Computed properties of PbSi3C2Ge2 (R3m)

This crystal was built from SnSi3C2Ge2 (R3m; itself made from SiC by substitution) by replacing Sn by Pb.

Method
The geometry is from rev-vdW-DF2 (VASP, 520 eV cutoff) under symmetry constraints.

Computing times, on virtual CPUs of a shared server
Method | k-points | One run
rev-vdW-DF2 (VASP) | 13×13×13 | 2.4 min on 8 CPUs
r2SCAN+rVV10 (VASP) | 13×13×13 | 5.4 min on 6 CPUs
One run is the wall time to compute the 8-atom cell from scratch, at fixed geometry with those k-points, plus any analysis of its bands, orbitals and charges, which differs between methods.

A machine-learned potential finds that this structure, once disturbed, distorts and gains at least 48 meV per atom. The density of states is a broadened average over interpolated bands, and can be 20% or more from the value at the Fermi level itself. The formation energy's elemental references include diamond-cubic C.

Structure
Trigonal, R3m (No. 160, hexagonal axes), with a = 3.189 Å, c = 45.322 Å
C 3a (0, 0, 0.5051), 3a (0, 0, 0.2262)
Si 3a (0, 0, 0.0719), 3a (0, 0, 0.8267), 3a (0, 0, 0.5489)
Ge 3a (0, 0, 0.0185), 3a (0, 0, 0.7725)
Pb 3a (0, 0, 0.2803)

Properties
Method | Formation energy (eV/atom) | Volume per atom (Å³) | Density of states at E_F (states/eV per atom)
rev-vdW-DF2 | 0.210 | 16.63 | 0.19

It has no band gap in rev-vdW-DF2, and the states at the Fermi level are mainly Ge p and Si p.

Stability
In rev-vdW-DF2 it is unstable against its elements.